Relaxed structures from a DFT study of interstitial Ag in ZnO (P63mc)

They can include metastable forms and reference structures, such as a clean host or a free molecule. Learned potentials proposed many of the starting structures, and made any amorphous part.

A periodic cell (AgO36Zn36, charge +1), relaxed in r2SCAN:
73
Lattice="9.7064 0 0 4.8532 8.406 0 0 0 10.4233" pbc="T T T"
Zn 3.289 1.897 0.023
Zn 6.534 1.863 0
Zn 8.118 4.684 0.023
Zn 11.356 4.704 0.005
Zn 9.756 7.479 0.005
Ag 13.827 7.965 0.981
O 3.261 1.876 1.988
O 6.52 1.864 1.984
O 9.698 1.869 1.998
O 4.878 4.708 1.982
O 8.112 4.676 1.986
O 11.354 4.714 1.978
O 6.478 7.452 1.996
O 9.764 7.466 1.977
Zn 1.65 0.943 2.608
Zn 4.88 0.936 2.585
Zn 3.257 3.748 2.585
Zn 6.489 3.742 2.583
Zn 9.737 3.761 2.588
Zn 8.134 6.539 2.589
Zn 11.305 6.521 2.743
Zn 8.06 1.111 2.903
Zn 5.002 6.414 2.905
O 12.979 7.49 2.864
O 1.663 0.958 4.572
O 4.874 0.963 4.555
O 3.276 3.735 4.556
O 9.722 3.75 4.553
O 6.502 3.754 4.555
O 8.109 6.541 4.554
O 11.275 6.505 4.761
O 8.116 1.044 4.857
O 4.964 6.505 4.854
Zn 12.96 7.481 5.087
Zn 3.272 1.886 5.227
Zn 11.358 4.609 5.196
Zn 8.116 4.683 5.2
Zn 9.675 7.525 5.194
Zn 6.415 1.935 5.263
Zn 9.82 1.931 5.252
Zn 4.884 4.587 5.267
Zn 6.584 7.536 5.255
O 3.268 1.884 7.195
O 6.436 1.913 7.224
O 9.801 1.9 7.216
O 4.878 4.618 7.227
O 11.35 4.581 7.163
O 8.105 4.674 7.183
O 6.552 7.53 7.217
O 9.647 7.532 7.161
O 12.931 7.464 7.249
Zn 11.175 6.448 7.537
Zn 8.119 1.054 7.585
Zn 4.973 6.506 7.591
Zn 9.71 3.75 7.841
Zn 8.11 6.526 7.838
Zn 4.856 0.948 7.86
Zn 1.679 0.963 7.87
Zn 3.256 3.725 7.862
Zn 6.507 3.753 7.888
Zn 12.82 7.419 9.302
O 8.131 0.982 9.647
O 11.217 6.472 9.605
O 4.906 6.555 9.649
O 4.896 0.943 9.829
O 1.657 0.957 9.843
O 6.497 3.749 9.85
O 3.268 3.765 9.83
O 9.732 3.767 9.807
O 8.136 6.536 9.804
Zn 9.748 1.933 10.399
Zn 4.882 4.727 10.42
Zn 6.559 7.474 10.394

A periodic cell (AgO36Zn36, charge +2, atomic moments summing to 1 μB), relaxed in r2SCAN:
73
Lattice="9.7064 0 0 4.8532 8.406 0 0 0 10.4233" pbc="T T T"
Zn 8.08 4.663 0.018
Zn 11.346 4.662 0.012
Zn 9.713 7.491 0.005
Ag 14.535 8.393 1.031
O 3.256 1.877 1.962
O 6.458 1.878 1.963
O 9.709 1.956 2.043
O 4.859 4.65 1.96
O 8.095 4.67 1.981
O 11.338 4.672 1.978
O 6.552 7.426 2.036
O 12.886 7.436 2.037
O 9.72 7.475 1.972
Zn 4.855 0.938 2.604
Zn 3.247 3.73 2.607
Zn 6.476 3.736 2.607
Zn 9.714 3.796 2.641
Zn 8.148 6.509 2.638
Zn 11.283 6.51 2.625
Zn 1.727 0.995 2.725
Zn 7.986 1.021 2.746
Zn 4.877 6.403 2.74
O 4.857 0.946 4.571
O 3.252 3.73 4.574
O 6.47 3.734 4.574
O 9.718 3.75 4.599
O 8.11 6.539 4.595
O 11.335 6.542 4.579
O 1.633 0.941 4.653
O 8.09 0.947 4.666
O 4.867 6.529 4.662
Zn 9.723 1.892 5.249
Zn 8.082 4.665 5.2
Zn 11.355 4.669 5.195
Zn 6.503 7.472 5.244
Zn 9.725 7.496 5.195
Zn 12.943 7.469 5.238
Zn 3.267 1.885 5.257
Zn 6.442 1.888 5.253
Zn 4.859 4.634 5.256
O 3.239 1.866 7.218
O 6.454 1.874 7.21
O 9.708 1.881 7.228
O 4.852 4.648 7.213
O 8.07 4.659 7.162
O 11.347 4.657 7.153
O 6.486 7.463 7.221
O 9.709 7.496 7.153
O 12.932 7.462 7.215
Zn 9.708 3.78 7.745
Zn 8.129 6.516 7.744
Zn 11.285 6.511 7.732
Zn 1.624 0.932 7.78
Zn 4.849 0.929 7.833
Zn 8.073 0.938 7.757
Zn 3.228 3.729 7.833
Zn 6.474 3.734 7.835
Zn 4.856 6.517 7.758
O 9.712 3.858 9.726
O 8.196 6.478 9.723
O 11.221 6.475 9.713
O 1.601 0.922 9.792
O 4.851 0.932 9.803
O 8.085 0.94 9.761
O 3.233 3.732 9.802
O 6.481 3.738 9.805
O 4.858 6.527 9.762
Zn 12.783 7.376 10.136
Zn 9.698 2.063 10.209
Zn 6.638 7.365 10.213
Zn 3.237 1.867 10.417
Zn 6.463 1.873 10.414
Zn 4.855 4.653 10.411

A periodic cell (AgO36Zn36, charge +1), relaxed in r2SCAN:
73
Lattice="9.7064 0 0 4.8532 8.406 0 0 0 10.4233" pbc="T T T"
Zn 6.582 1.936 0.15
O 4.876 0.953 0.247
Zn 9.734 7.391 0.161
Zn 3.007 2.045 0.399
O 9.751 1.909 1.941
O 4.859 4.704 1.943
O 8.121 4.685 1.907
O 11.344 4.659 1.944
O 6.471 7.497 1.942
O 12.987 7.48 1.927
O 6.578 1.93 2.15
O 9.733 7.39 2.159
O 3.193 1.919 2.3
Zn 4.906 0.93 2.474
Zn 8.19 0.913 2.57
Zn 6.492 3.838 2.563
Zn 9.713 3.765 2.601
Zn 8.033 6.515 2.571
Zn 11.425 6.508 2.57
Zn 4.875 6.555 2.611
Zn 1.542 0.895 2.674
Zn 3.261 3.858 2.673
O 8.227 0.908 4.54
O 6.496 3.858 4.533
O 8.035 6.518 4.54
O 11.455 6.497 4.54
O 1.614 0.921 4.627
O 4.957 0.918 4.608
O 3.284 3.804 4.627
O 9.729 3.768 4.583
O 4.895 6.559 4.579
Zn 6.689 1.997 4.899
Zn 9.746 7.286 4.887
Zn 3.24 1.903 4.959
Zn 13.001 7.484 5.233
Zn 9.756 1.916 5.257
Zn 4.896 4.72 5.26
Zn 8.119 4.692 5.255
Zn 11.351 4.674 5.254
Zn 6.49 7.478 5.26
Zn 5.158 0.796 6.625
O 3.276 1.878 7.004
O 6.635 1.947 6.959
O 9.756 7.345 6.957
O 9.744 1.904 7.219
O 4.873 4.681 7.227
O 8.096 4.702 7.213
O 11.346 4.67 7.216
O 6.5 7.497 7.228
O 12.957 7.496 7.205
Zn 1.636 0.962 7.798
Zn 8.115 0.965 7.805
Zn 6.489 3.717 7.803
Zn 3.248 3.751 7.801
Zn 9.707 3.772 7.825
Zn 11.34 6.545 7.81
Zn 4.874 6.556 7.824
Zn 8.145 6.583 7.799
Ag 4.279 1.296 8.765
O 1.65 1.008 9.811
O 8.082 0.971 9.777
O 3.224 3.735 9.815
O 6.475 3.727 9.781
O 9.712 3.776 9.787
O 4.882 6.562 9.788
O 8.13 6.599 9.779
O 11.323 6.588 9.782
Zn 9.697 1.913 10.395
Zn 4.863 4.691 10.395
Zn 8.088 4.713 10.363
Zn 11.319 4.721 10.398
Zn 6.492 7.52 10.394
Zn 12.969 7.498 10.385

A periodic cell (AgO70Zn70, charge +1), relaxed in r2SCAN:
141
Lattice="9.7064 5.604 -5.2116 3.2355 11.208 5.2116 11.3242 -2.802 5.2116" pbc="T T T"
Ag 8.968 5.167 -4.242
O 11.313 4.651 -3.218
O 9.683 7.471 -3.22
Zn 11.317 6.534 -2.563
Zn 6.418 3.707 -2.5
O 8.093 4.676 -2.375
Zn 9.828 3.608 -2.336
Zn 8.039 6.705 -2.342
O 1.614 0.932 -0.639
O 16.204 3.723 -0.644
O 12.966 3.75 -0.619
O 11.331 6.543 -0.597
O 14.542 6.533 -0.605
O 12.927 9.329 -0.605
O 9.728 9.355 -0.62
O 11.325 12.174 -0.644
O 6.391 3.691 -0.508
O 9.802 3.693 -0.406
O 8.097 6.646 -0.409
Zn 8.079 4.668 -0.095
Zn 3.241 1.873 -0.003
Zn 12.924 1.879 -0.016
Zn 17.823 4.64 -0.004
Zn 14.595 4.664 0.001
Zn 12.945 7.475 0.049
Zn 16.166 7.472 -0.02
Zn 8.088 10.258 -0.015
Zn 11.334 10.309 -0.001
Zn 14.552 10.267 -0.021
Zn 12.928 13.12 -0.006
Zn 6.456 1.833 0.051
Zn 9.704 1.802 0.069
Zn 4.816 4.677 0.052
Zn 11.394 4.704 0.091
Zn 6.412 7.506 0.067
Zn 9.768 7.516 0.09
O 16.203 1.856 1.947
O 8.072 4.663 1.937
O 17.803 10.279 1.945
O 9.707 13.107 1.947
O 4.836 -0.923 1.98
O 6.445 1.846 2.024
O 9.699 1.825 2.03
O 3.206 1.853 1.975
O 12.964 1.874 1.958
O 1.617 4.652 1.98
O 4.82 4.661 2.024
O 14.587 4.67 1.982
O 17.813 4.655 1.97
O 19.407 7.446 1.96
O 6.428 7.491 2.029
O 12.938 7.471 2.029
O 16.163 7.47 1.967
O 8.103 10.293 1.958
O 11.335 10.3 1.98
O 14.549 10.265 1.966
O 12.935 13.103 1.968
O 16.152 13.086 1.959
O 11.346 4.685 2.058
O 9.728 7.486 2.057
Zn 9.682 3.733 2.543
Zn 8.071 6.522 2.543
Zn 4.816 0.935 2.633
Zn 8.061 0.937 2.64
Zn 14.576 0.943 2.602
Zn 11.359 0.958 2.598
Zn 3.217 3.706 2.634
Zn 6.473 3.738 2.581
Zn 12.971 3.729 2.596
Zn 16.195 3.714 2.595
Zn 4.841 6.516 2.641
Zn 14.562 6.531 2.616
Zn 17.776 6.54 2.571
Zn 21.028 6.555 2.619
Zn 12.936 9.348 2.614
Zn 16.184 9.345 2.556
Zn 19.385 9.304 2.592
Zn 6.506 9.361 2.596
Zn 9.713 9.37 2.595
Zn 14.55 12.128 2.567
Zn 17.749 12.137 2.592
Zn 8.104 12.154 2.602
Zn 11.312 12.17 2.594
Zn 16.192 14.934 2.621
Zn 11.328 6.543 2.679
Zn 22.485 12.999 4.1
O 9.725 -1.836 4.429
O 3.264 9.348 4.43
O 20.879 12.057 4.381
O 9.679 3.718 4.535
O 8.059 6.524 4.535
O 16.2 9.356 4.533
O 14.552 12.152 4.547
O 8.078 0.907 4.61
O 14.547 0.93 4.576
O 11.324 0.957 4.573
O 6.461 3.732 4.573
O 12.956 3.716 4.565
O 16.191 3.721 4.571
O 4.823 6.546 4.61
O 14.562 6.54 4.616
O 17.796 6.533 4.551
O 6.49 9.329 4.572
O 12.942 9.344 4.614
O 19.399 9.32 4.563
O 9.694 9.363 4.564
O 8.077 12.133 4.575
O 17.768 12.143 4.562
O 11.316 12.163 4.57
O 11.315 6.534 4.668
Zn 11.311 4.606 5.127
Zn 9.643 7.494 5.128
Zn 16.206 7.504 5.145
Zn 14.597 10.289 5.139
Zn 11.354 -0.871 5.189
Zn 9.691 1.872 5.193
Zn 12.948 1.865 5.218
Zn 14.567 4.64 5.169
Zn 8.087 4.669 5.175
Zn 6.466 7.457 5.193
Zn 12.944 7.476 5.201
Zn 4.925 10.27 5.189
Zn 8.088 10.282 5.218
Zn 11.299 10.296 5.167
Zn 17.806 10.283 5.205
Zn 21.007 10.266 5.186
Zn 19.391 13.062 5.186
O 11.312 4.572 7.111
O 14.557 4.624 7.147
O 9.613 7.512 7.111
O 16.234 7.511 7.13
O 11.279 10.298 7.145
O 14.621 10.309 7.126
O 17.817 10.289 7.178
O 12.915 7.461 7.253
Zn 11.125 6.424 7.544
Zn 14.689 6.48 7.622
Zn 12.956 9.489 7.617
Zn 12.941 3.718 7.804
Zn 9.689 9.35 7.804
Zn 16.207 9.36 7.801

A periodic cell (AgO70Zn70, charge +1), relaxed in r2SCAN:
141
Lattice="9.7064 5.604 -5.2116 3.2355 11.208 5.2116 11.3242 -2.802 5.2116" pbc="T T T"
O 11.312 4.668 -3.267
O 8.079 4.679 -3.236
O 9.685 7.486 -3.192
Zn 6.481 3.736 -2.598
Zn 9.7 3.73 -2.642
Zn 8.059 6.541 -2.613
Zn 11.293 6.517 -2.641
O 9.707 3.741 -0.659
O 12.858 3.673 -0.699
O 16.261 3.683 -0.681
O 11.284 6.52 -0.652
O 1.636 0.965 -0.555
O 6.478 3.748 -0.612
O 14.621 6.516 -0.581
O 8.059 6.555 -0.63
O 9.706 9.347 -0.602
O 12.945 9.382 -0.64
O 11.294 12.13 -0.558
O 19.434 3.762 -0.53
Zn 14.548 4.44 -0.277
Zn 16.394 7.603 -0.251
Zn 12.876 7.507 -0.2
Zn 12.912 1.823 0.01
Zn 6.478 1.883 0
Zn 9.729 1.887 -0.022
Zn 4.862 4.686 -0.018
Zn 8.11 4.685 -0.026
Zn 11.309 4.665 -0.001
Zn 17.802 4.678 0.036
Zn 6.452 7.484 0.018
Zn 9.675 7.477 -0.009
Zn 8.091 10.275 0.033
Zn 11.318 10.269 0.041
Zn 14.567 10.275 0.029
Zn 12.934 13.085 -0.022
Zn 3.245 1.892 0.065
Zn 14.835 6.384 1.429
O 14.571 4.528 1.767
O 12.939 7.461 1.811
O 16.315 7.529 1.786
O 6.495 1.877 2.006
O 9.742 1.89 1.954
O 12.945 1.876 1.982
O 16.178 1.866 2.02
O 1.603 4.672 1.98
O 4.862 4.685 1.956
O 8.129 4.681 1.951
O 11.34 4.682 1.976
O 17.758 4.695 2.002
O 6.47 7.481 1.994
O 9.703 7.486 1.974
O 19.425 7.474 1.991
O 14.563 10.233 1.998
O 8.097 10.284 2.007
O 11.326 10.264 2.017
O 17.791 10.265 1.996
O 16.174 13.03 1.989
O 9.689 13.063 2.046
O 12.945 13.062 1.973
O 4.872 -0.956 2.057
O 3.245 1.875 2.058
Zn 8.142 0.929 2.531
Zn 6.492 3.783 2.529
Zn 16.135 14.908 2.525
Zn 4.88 0.932 2.576
Zn 11.335 0.943 2.613
Zn 14.555 0.943 2.628
Zn 9.723 3.74 2.616
Zn 12.956 3.749 2.597
Zn 16.163 3.731 2.627
Zn 3.241 3.788 2.587
Zn 8.086 6.536 2.593
Zn 11.289 6.539 2.587
Zn 21.033 6.544 2.635
Zn 17.813 6.554 2.636
Zn 9.698 9.344 2.628
Zn 12.935 9.341 2.605
Zn 16.182 9.312 2.626
Zn 19.408 9.333 2.628
Zn 11.33 12.15 2.611
Zn 14.546 12.113 2.605
Zn 17.787 12.128 2.638
Zn 4.886 6.525 2.667
Zn 6.518 9.326 2.69
Zn 8.068 12.141 2.665
Ag 13.949 6.869 3.565
O 8.186 0.9 4.515
O 6.488 3.836 4.514
O 11.352 0.944 4.586
O 14.562 0.942 4.61
O 9.719 3.741 4.593
O 12.961 3.767 4.574
O 16.149 3.766 4.591
O 4.859 6.53 4.633
O 8.091 6.536 4.567
O 11.324 6.567 4.596
O 17.781 6.557 4.603
O 3.236 9.336 4.57
O 9.703 9.344 4.611
O 12.923 9.31 4.607
O 16.177 9.316 4.6
O 19.399 9.333 4.603
O 8.083 12.144 4.649
O 14.546 12.098 4.582
O 17.792 12.143 4.609
O 11.331 12.162 4.594
O 6.503 9.324 4.661
O 21.011 12.106 4.683
Zn 9.754 1.873 5.235
Zn 12.95 1.894 5.218
Zn 8.119 4.696 5.241
Zn 11.336 4.683 5.223
Zn 6.481 7.444 5.23
Zn 9.675 7.47 5.21
Zn 14.552 10.247 5.236
Zn 4.847 10.271 5.167
Zn 11.318 10.304 5.183
Zn 17.794 10.274 5.238
Zn 22.657 13.067 5.195
Zn 11.347 -0.904 5.262
Zn 21.003 10.242 5.29
Zn 8.099 10.278 5.275
Zn 19.408 13.058 5.266
Zn 14.557 4.582 5.381
Zn 16.27 7.52 5.392
O 14.557 6.552 5.466
Zn 12.682 7.612 5.595
O 11.318 4.661 7.199
O 9.698 7.433 7.186
O 11.356 10.271 7.163
O 14.565 10.276 7.213
O 17.802 10.291 7.212
O 14.548 4.578 7.351
O 16.259 7.521 7.369
O 12.844 7.516 7.481
Zn 14.574 6.527 7.756
Zn 9.775 9.297 7.765
Zn 12.898 3.712 7.901
Zn 11.247 6.473 7.944
Zn 12.959 9.417 7.942
Zn 16.191 9.393 7.897

A periodic cell (AgO36Zn36, charge +1), relaxed in HSE06:
73
Lattice="9.7064 0 0 4.8532 8.406 0 0 0 10.4233" pbc="T T T"
Zn 3.288 1.896 0.018
Zn 6.53 1.866 0.003
Zn 4.88 4.723 0.003
Zn 8.116 4.681 0.021
Zn 11.358 4.707 0.003
Zn 9.757 7.476 0.004
Ag 13.835 7.969 0.984
O 3.263 1.879 1.984
O 6.523 1.866 1.99
O 9.699 1.865 1.99
O 4.882 4.71 1.991
O 8.117 4.681 1.986
O 11.355 4.708 1.979
O 6.473 7.458 1.991
O 9.76 7.472 1.979
Zn 1.652 0.948 2.604
Zn 4.881 0.943 2.59
Zn 3.263 3.749 2.59
Zn 6.496 3.746 2.584
Zn 9.74 3.757 2.589
Zn 8.13 6.546 2.591
Zn 11.3 6.518 2.736
Zn 8.066 1.11 2.898
Zn 5.002 6.422 2.904
O 12.977 7.489 2.851
O 1.659 0.954 4.572
O 4.876 0.962 4.563
O 3.275 3.737 4.564
O 9.72 3.745 4.556
O 6.501 3.751 4.559
O 8.107 6.539 4.558
O 8.111 1.036 4.849
O 11.277 6.508 4.754
O 4.956 6.504 4.851
Zn 12.957 7.479 5.083
Zn 3.269 1.884 5.22
Zn 9.811 1.925 5.242
Zn 11.353 4.611 5.189
Zn 8.113 4.68 5.203
Zn 6.575 7.529 5.246
Zn 9.673 7.521 5.189
Zn 6.419 1.931 5.259
Zn 4.885 4.591 5.263
O 3.268 1.883 7.195
O 6.439 1.914 7.221
O 9.795 1.906 7.208
O 4.879 4.618 7.225
O 11.351 4.588 7.16
O 8.11 4.677 7.191
O 6.551 7.523 7.212
O 9.653 7.529 7.161
O 12.935 7.467 7.253
Zn 11.184 6.451 7.539
Zn 8.119 1.056 7.59
Zn 4.971 6.502 7.598
Zn 9.718 3.755 7.848
Zn 8.115 6.529 7.846
Zn 4.859 0.95 7.864
Zn 1.672 0.963 7.864
Zn 3.256 3.728 7.864
Zn 6.508 3.755 7.884
Zn 12.827 7.414 9.29
O 11.231 6.481 9.61
O 8.123 0.963 9.662
O 4.897 6.557 9.666
O 4.897 0.941 9.835
O 1.659 0.953 9.841
O 3.268 3.765 9.835
O 6.495 3.751 9.848
O 9.732 3.768 9.816
O 8.132 6.538 9.815
Zn 9.748 1.931 10.388
Zn 6.555 7.473 10.389

A periodic cell (AgO36Zn36, net moment 1 μB), relaxed in HSE06:
73
Lattice="9.7064 0 0 4.8532 8.406 0 0 0 10.4233" pbc="T T T"
Zn 3.286 1.895 0.018
Zn 6.532 1.862 0.007
Zn 4.88 4.724 0.007
Zn 8.115 4.682 0.019
Zn 11.359 4.708 0.006
Zn 9.758 7.478 0.006
Ag 13.839 7.981 0.985
O 3.267 1.882 1.986
O 6.523 1.872 1.995
O 9.702 1.873 1.997
O 4.886 4.707 1.995
O 8.12 4.684 1.984
O 11.357 4.712 1.982
O 6.476 7.46 1.995
O 9.763 7.472 1.982
Zn 4.884 0.943 2.587
Zn 1.654 0.95 2.602
Zn 6.502 3.749 2.588
Zn 3.263 3.751 2.588
Zn 9.74 3.761 2.589
Zn 8.131 6.548 2.589
Zn 11.303 6.521 2.739
Zn 8.066 1.104 2.898
Zn 4.995 6.425 2.901
O 12.973 7.484 2.866
O 1.662 0.956 4.573
O 4.872 0.961 4.561
O 3.271 3.734 4.562
O 9.719 3.748 4.558
O 6.504 3.753 4.562
O 8.107 6.538 4.558
O 8.111 1.038 4.85
O 11.265 6.5 4.761
O 4.958 6.5 4.851
Zn 12.951 7.474 5.087
Zn 3.27 1.884 5.226
Zn 9.81 1.924 5.24
Zn 11.352 4.609 5.195
Zn 8.116 4.682 5.21
Zn 6.574 7.529 5.242
Zn 9.671 7.521 5.195
Zn 6.42 1.93 5.255
Zn 4.884 4.59 5.257
O 3.268 1.883 7.196
O 6.437 1.915 7.213
O 9.795 1.906 7.203
O 4.88 4.612 7.215
O 11.349 4.588 7.163
O 8.109 4.678 7.195
O 6.55 7.524 7.204
O 9.652 7.528 7.163
O 12.934 7.464 7.25
Zn 11.184 6.452 7.548
Zn 8.117 1.054 7.589
Zn 4.972 6.498 7.593
Zn 9.717 3.751 7.85
Zn 8.111 6.534 7.848
Zn 4.861 0.95 7.863
Zn 1.67 0.96 7.86
Zn 3.257 3.728 7.864
Zn 6.506 3.752 7.886
Zn 12.838 7.414 9.305
O 8.117 0.978 9.643
O 4.907 6.539 9.643
O 11.229 6.48 9.607
O 4.895 0.942 9.832
O 1.661 0.956 9.832
O 6.494 3.747 9.848
O 3.267 3.764 9.832
O 9.733 3.769 9.814
O 8.133 6.539 9.813
Zn 9.744 1.928 10.389
Zn 6.547 7.471 10.386

A periodic cell (AgO36Zn36, charge +2, net moment 1 μB), relaxed in HSE06:
73
Lattice="9.7064 0 0 4.8532 8.406 0 0 0 10.4233" pbc="T T T"
Zn 6.496 1.843 0.011
Zn 3.269 1.877 0.001
Zn 8.101 4.67 0.001
Zn 11.363 4.696 0.004
Zn 9.765 7.488 0.005
Ag 14.153 8.134 0.965
O 3.232 1.868 1.967
O 6.477 1.86 1.987
O 9.677 1.906 1.999
O 4.846 4.678 1.975
O 8.073 4.689 1.969
O 11.324 4.697 1.971
O 6.379 7.469 1.969
O 9.693 7.481 1.974
O 12.966 7.507 2.525
Zn 4.844 0.949 2.607
Zn 1.641 0.988 2.643
Zn 3.224 3.729 2.588
Zn 6.466 3.734 2.585
Zn 9.698 3.795 2.615
Zn 8.084 6.54 2.587
Zn 11.257 6.524 2.646
Zn 8.021 1.127 2.871
Zn 4.921 6.362 2.893
O 8.082 6.547 4.544
O 1.625 0.955 4.588
O 4.852 0.962 4.574
O 3.243 3.726 4.556
O 6.48 3.733 4.557
O 9.702 3.757 4.574
O 11.325 6.549 4.626
O 8.097 0.985 4.793
O 4.891 6.513 4.81
Zn 3.244 1.879 5.238
Zn 4.858 4.574 5.247
Zn 8.078 4.682 5.194
Zn 11.343 4.653 5.165
Zn 6.536 7.522 5.238
Zn 9.684 7.505 5.156
Zn 12.937 7.481 5.235
Zn 6.415 1.909 5.269
Zn 9.767 1.923 5.254
O 11.346 4.62 7.133
O 9.678 7.511 7.123
O 3.241 1.866 7.209
O 6.454 1.876 7.233
O 9.754 1.892 7.228
O 4.868 4.592 7.202
O 8.083 4.667 7.168
O 6.536 7.509 7.206
O 12.945 7.453 7.318
Zn 4.984 6.458 7.612
Zn 11.182 6.456 7.636
Zn 8.107 1.027 7.687
Zn 4.843 0.933 7.835
Zn 3.234 3.72 7.84
Zn 9.709 3.769 7.783
Zn 8.128 6.521 7.78
Zn 1.641 0.95 7.85
Zn 6.497 3.732 7.864
Zn 12.893 7.343 9.413
O 4.947 6.494 9.66
O 11.258 6.489 9.664
O 1.604 0.923 9.85
O 4.873 0.933 9.809
O 8.136 0.907 9.784
O 3.251 3.743 9.813
O 6.503 3.713 9.832
O 9.732 3.812 9.759
O 8.19 6.509 9.76
Zn 6.636 7.418 10.293
Zn 9.766 2.04 10.384
Zn 4.881 4.662 10.417

A periodic cell (AgO36Zn36, charge +2, net moment 1 μB), relaxed in DD-RSH-CAM:
73
Lattice="9.7064 0 0 4.8532 8.406 0 0 0 10.4233" pbc="T T T"
Zn 8.101 4.672 0.003
Ag 14.067 8.106 0.985
O 9.67 1.837 1.978
O 3.241 1.87 1.968
O 6.488 1.858 1.983
O 4.854 4.69 1.982
O 8.088 4.671 1.973
O 11.323 4.674 1.969
O 6.414 7.459 1.975
O 9.707 7.47 1.969
Zn 4.851 0.939 2.592
Zn 1.658 0.961 2.629
Zn 3.238 3.732 2.588
Zn 6.469 3.733 2.578
Zn 9.703 3.745 2.585
Zn 8.092 6.531 2.581
O 12.933 7.47 2.637
Zn 11.199 6.467 2.689
Zn 8.025 1.157 2.886
Zn 5.014 6.364 2.896
O 9.71 3.739 4.55
O 8.091 6.541 4.545
O 1.637 0.947 4.582
O 4.863 0.955 4.561
O 3.257 3.735 4.557
O 6.48 3.74 4.554
O 11.328 6.54 4.657
O 8.097 0.979 4.797
O 4.898 6.521 4.803
Zn 3.256 1.881 5.216
Zn 9.779 1.913 5.249
Zn 11.343 4.63 5.172
Zn 8.093 4.674 5.187
Zn 6.548 7.516 5.247
Zn 9.68 7.509 5.172
Zn 6.414 1.915 5.261
Zn 4.865 4.591 5.26
Zn 12.946 7.475 5.257
O 11.342 4.614 7.136
O 9.671 7.511 7.136
O 3.254 1.876 7.189
O 6.446 1.895 7.217
O 9.766 1.896 7.213
O 4.87 4.622 7.215
O 8.092 4.669 7.168
O 6.533 7.507 7.211
O 12.935 7.462 7.325
Zn 11.176 6.449 7.629
Zn 8.106 1.054 7.665
Zn 4.977 6.482 7.654
Zn 4.848 0.941 7.834
Zn 1.661 0.957 7.833
Zn 3.241 3.723 7.836
Zn 9.71 3.764 7.795
Zn 8.121 6.522 7.796
Zn 6.496 3.744 7.86
Zn 12.85 7.403 9.385
O 8.122 0.946 9.728
O 4.899 6.544 9.707
O 11.243 6.486 9.658
O 1.634 0.94 9.824
O 4.879 0.935 9.809
O 6.488 3.737 9.83
O 3.253 3.754 9.811
O 9.724 3.796 9.771
O 8.158 6.516 9.772
Zn 9.764 1.992 10.333
Zn 6.611 7.452 10.319
Zn 3.274 1.887 10.421
Zn 6.496 1.863 10.419
Zn 4.87 4.685 10.416
Zn 11.353 4.689 10.415
Zn 9.744 7.483 10.415

A periodic cell (AgO36Zn36, charge +1), relaxed in DD-RSH-CAM:
73
Lattice="9.7064 0 0 4.8532 8.406 0 0 0 10.4233" pbc="T T T"
Zn 3.285 1.894 0.018
Zn 6.527 1.864 0.004
Zn 4.88 4.718 0.003
Zn 8.117 4.682 0.021
Zn 11.359 4.71 0.004
Zn 9.762 7.478 0.004
Ag 13.849 7.981 0.976
O 3.262 1.879 1.986
O 6.522 1.869 1.996
O 9.693 1.859 1.99
O 4.883 4.709 1.996
O 8.115 4.68 1.986
O 11.353 4.709 1.985
O 6.462 7.458 1.99
O 9.759 7.47 1.984
Zn 1.651 0.948 2.603
Zn 4.882 0.943 2.59
Zn 6.496 3.747 2.587
Zn 3.262 3.75 2.591
Zn 9.737 3.755 2.585
Zn 8.125 6.547 2.586
Zn 11.301 6.52 2.745
Zn 8.063 1.097 2.895
Zn 4.987 6.428 2.899
O 12.977 7.489 2.852
O 1.656 0.952 4.574
O 4.873 0.96 4.565
O 3.272 3.735 4.566
O 9.721 3.742 4.554
O 6.5 3.751 4.564
O 8.104 6.542 4.556
O 8.111 1.034 4.846
O 4.953 6.503 4.847
O 11.275 6.506 4.761
Zn 12.955 7.477 5.076
Zn 3.267 1.883 5.219
Zn 9.805 1.922 5.247
Zn 11.349 4.611 5.194
Zn 8.114 4.681 5.202
Zn 6.571 7.525 5.249
Zn 9.671 7.518 5.193
Zn 6.422 1.928 5.259
Zn 4.883 4.594 5.262
O 3.266 1.881 7.198
O 6.44 1.914 7.22
O 9.791 1.908 7.212
O 4.88 4.617 7.222
O 11.349 4.595 7.163
O 8.109 4.677 7.194
O 6.551 7.519 7.214
O 9.657 7.525 7.163
O 12.94 7.468 7.273
Zn 11.192 6.457 7.547
Zn 8.117 1.058 7.591
Zn 4.976 6.497 7.596
Zn 9.721 3.758 7.842
Zn 8.118 6.533 7.841
Zn 4.859 0.95 7.856
Zn 1.67 0.961 7.855
Zn 3.255 3.727 7.857
Zn 6.506 3.753 7.879
Zn 12.845 7.421 9.296
O 11.244 6.487 9.616
O 8.128 0.966 9.662
O 4.901 6.555 9.663
O 4.895 0.943 9.83
O 1.656 0.952 9.834
O 6.497 3.749 9.847
O 3.267 3.763 9.83
O 9.735 3.772 9.813
O 8.139 6.538 9.812
Zn 9.75 1.937 10.383
Zn 6.56 7.471 10.381
